Relaxed structures: CsMgSbBr6

Hydrostatic pressure was applied to CsMgSbBr6. The atoms and the lattice relaxed at each pressure.

CsMgSbBr6 (P312), relaxed in BEEF-vdW (VASP):
{"group": "P312", "cell": {"a": 7.282, "c": 8.055}, "sites": [["Br", "6l", 0.0138, 0.3839, 0.6995], ["Cs", "1a", 0, 0, 0], ["Mg", "1d", "1/3", "2/3", 0.5], ["Sb", "1f", "2/3", "1/3", 0.5]]}

CsMgSbBr6 (P312), relaxed in r2SCAN+D3(BJ) (our DFT code):
{"group": "P312", "cell": {"a": 7.059, "c": 8.104}, "sites": [["Br", "6l", 0.0148, 0.3737, 0.6948], ["Cs", "1a", 0, 0, 0], ["Mg", "1d", "1/3", "2/3", 0.5], ["Sb", "1f", "2/3", "1/3", 0.5]]}

CsMgSbBr6 (P312), relaxed in HISS (our DFT code):
{"group": "P312", "cell": {"a": 7.105, "c": 8.167}, "sites": [["Br", "6l", 0.0129, 0.3762, 0.6917], ["Cs", "1a", 0, 0, 0], ["Mg", "1d", "1/3", "2/3", 0.5], ["Sb", "1f", "2/3", "1/3", 0.5]]}

CsMgSbBr6 (P312), relaxed in HSE06 (our DFT code):
{"group": "P312", "cell": {"a": 7.146, "c": 8.208}, "sites": [["Br", "6l", 0.0132, 0.3782, 0.6918], ["Cs", "1a", 0, 0, 0], ["Mg", "1d", "1/3", "2/3", 0.5], ["Sb", "1f", "2/3", "1/3", 0.5]]}

CsMgSbBr6 (P312), at 1.5 GPa, relaxed in r2SCAN (our DFT code) (doubtful: two programs disagree under PBEsol):
{"group": "P312", "cell": {"a": 7.09, "c": 7.45}, "sites": [["Br", "6l", 0.0149, 0.3897, 0.7149], ["Cs", "1a", 0, 0, 0], ["Mg", "1d", "1/3", "2/3", 0.5], ["Sb", "1f", "2/3", "1/3", 0.5]]}

CsMgSbBr6 (P312), at 1.5 GPa, relaxed in PBEsol (our DFT code) (doubtful: two programs disagree under PBEsol):
{"group": "P312", "cell": {"a": 7.045, "c": 7.278}, "sites": [["Br", "6l", 0.0151, 0.3932, 0.7205], ["Cs", "1a", 0, 0, 0], ["Mg", "1d", "1/3", "2/3", 0.5], ["Sb", "1f", "2/3", "1/3", 0.5]]}

CsMgSbBr6 (P312), at 1.5 GPa, relaxed in BEEF-vdW (VASP):
{"group": "P312", "cell": {"a": 7.243, "c": 7.305}, "sites": [["Br", "6l", 0.0145, 0.3971, 0.7223], ["Cs", "1a", 0, 0, 0], ["Mg", "1d", "1/3", "2/3", 0.5], ["Sb", "1f", "2/3", "1/3", 0.5]]}

CsMgSbBr6 (P312), at 1.5 GPa, relaxed in r2SCAN+D3(BJ) (our DFT code):
{"group": "P312", "cell": {"a": 7.13, "c": 7.093}, "sites": [["Br", "6l", 0.0147, 0.4005, 0.7279], ["Cs", "1a", 0, 0, 0], ["Mg", "1d", "1/3", "2/3", 0.5], ["Sb", "1f", "2/3", "1/3", 0.5]]}

CsMgSbBr6 (P312), at 1.5 GPa, relaxed in HISS (our DFT code):
{"group": "P312", "cell": {"a": 7.036, "c": 7.566}, "sites": [["Br", "6l", 0.014, 0.3843, 0.7088], ["Cs", "1a", 0, 0, 0], ["Mg", "1d", "1/3", "2/3", 0.5], ["Sb", "1f", "2/3", "1/3", 0.5]]}

CsMgSbBr6 (P312), at 1.5 GPa, relaxed in HSE06 (our DFT code):
{"group": "P312", "cell": {"a": 7.077, "c": 7.54}, "sites": [["Br", "6l", 0.0143, 0.3872, 0.7109], ["Cs", "1a", 0, 0, 0], ["Mg", "1d", "1/3", "2/3", 0.5], ["Sb", "1f", "2/3", "1/3", 0.5]]}

CsMgSbBr6 (P312), at 3 GPa, relaxed in r2SCAN (our DFT code):
{"group": "P312", "cell": {"a": 7.107, "c": 6.841}, "sites": [["Br", "6l", 0.0148, 0.4064, 0.7373], ["Cs", "1a", 0, 0, 0], ["Mg", "1d", "1/3", "2/3", 0.5], ["Sb", "1f", "2/3", "1/3", 0.5]]}

CsMgSbBr6 (P312), at 3 GPa, relaxed in PBEsol (our DFT code):
{"group": "P312", "cell": {"a": 7.048, "c": 6.719}, "sites": [["Br", "6l", 0.0151, 0.4093, 0.7425], ["Cs", "1a", 0, 0, 0], ["Mg", "1d", "1/3", "2/3", 0.5], ["Sb", "1f", "2/3", "1/3", 0.5]]}

CsMgSbBr6 (P312), at 3 GPa, relaxed in BEEF-vdW (VASP):
{"group": "P312", "cell": {"a": 7.183, "c": 6.949}, "sites": [["Br", "6l", 0.0151, 0.4028, 0.734], ["Cs", "1a", 0, 0, 0], ["Mg", "1d", "1/3", "2/3", 0.5], ["Sb", "1f", "2/3", "1/3", 0.5]]}

CsMgSbBr6 (P312), at 3 GPa, relaxed in r2SCAN+D3(BJ) (our DFT code):
{"group": "P312", "cell": {"a": 7.085, "c": 6.753}, "sites": [["Br", "6l", 0.0151, 0.4075, 0.7403], ["Cs", "1a", 0, 0, 0], ["Mg", "1d", "1/3", "2/3", 0.5], ["Sb", "1f", "2/3", "1/3", 0.5]]}

CsMgSbBr6 (P312), at 3 GPa, relaxed in HISS (our DFT code):
{"group": "P312", "cell": {"a": 7.076, "c": 6.869}, "sites": [["Br", "6l", 0.014, 0.4038, 0.734], ["Cs", "1a", 0, 0, 0], ["Mg", "1d", "1/3", "2/3", 0.5], ["Sb", "1f", "2/3", "1/3", 0.5]]}

CsMgSbBr6 (P312), at 3 GPa, relaxed in HSE06 (our DFT code):
{"group": "P312", "cell": {"a": 7.094, "c": 6.913}, "sites": [["Br", "6l", 0.0144, 0.4038, 0.7333], ["Cs", "1a", 0, 0, 0], ["Mg", "1d", "1/3", "2/3", 0.5], ["Sb", "1f", "2/3", "1/3", 0.5]]}

CsMgSbBr6 (P312), at 6 GPa, relaxed in r2SCAN (our DFT code):
{"group": "P312", "cell": {"a": 6.99, "c": 6.518}, "sites": [["Br", "6l", 0.0158, 0.4097, 0.7479], ["Cs", "1a", 0, 0, 0], ["Mg", "1d", "1/3", "2/3", 0.5], ["Sb", "1f", "2/3", "1/3", 0.5]]}

CsMgSbBr6 (P312), at 6 GPa, relaxed in PBEsol (our DFT code):
{"group": "P312", "cell": {"a": 6.915, "c": 6.445}, "sites": [["Br", "6l", 0.0163, 0.4117, 0.7519], ["Cs", "1a", 0, 0, 0], ["Mg", "1d", "1/3", "2/3", 0.5], ["Sb", "1f", "2/3", "1/3", 0.5]]}

CsMgSbBr6 (P312), at 6 GPa, relaxed in BEEF-vdW (VASP):
{"group": "P312", "cell": {"a": 7.057, "c": 6.584}, "sites": [["Br", "6l", 0.0162, 0.4071, 0.7459], ["Cs", "1a", 0, 0, 0], ["Mg", "1d", "1/3", "2/3", 0.5], ["Sb", "1f", "2/3", "1/3", 0.5]]}

CsMgSbBr6 (P312), at 6 GPa, relaxed in r2SCAN+D3(BJ) (our DFT code):
{"group": "P312", "cell": {"a": 6.959, "c": 6.485}, "sites": [["Br", "6l", 0.0161, 0.4097, 0.7491], ["Cs", "1a", 0, 0, 0], ["Mg", "1d", "1/3", "2/3", 0.5], ["Sb", "1f", "2/3", "1/3", 0.5]]}

CsMgSbBr6 (P312), at 6 GPa, relaxed in HISS (our DFT code):
{"group": "P312", "cell": {"a": 6.968, "c": 6.507}, "sites": [["Br", "6l", 0.015, 0.4091, 0.7468], ["Cs", "1a", 0, 0, 0], ["Mg", "1d", "1/3", "2/3", 0.5], ["Sb", "1f", "2/3", "1/3", 0.5]]}

CsMgSbBr6 (P312), at 6 GPa, relaxed in HSE06 (our DFT code):
{"group": "P312", "cell": {"a": 6.983, "c": 6.53}, "sites": [["Br", "6l", 0.0155, 0.409, 0.7464], ["Cs", "1a", 0, 0, 0], ["Mg", "1d", "1/3", "2/3", 0.5], ["Sb", "1f", "2/3", "1/3", 0.5]]}
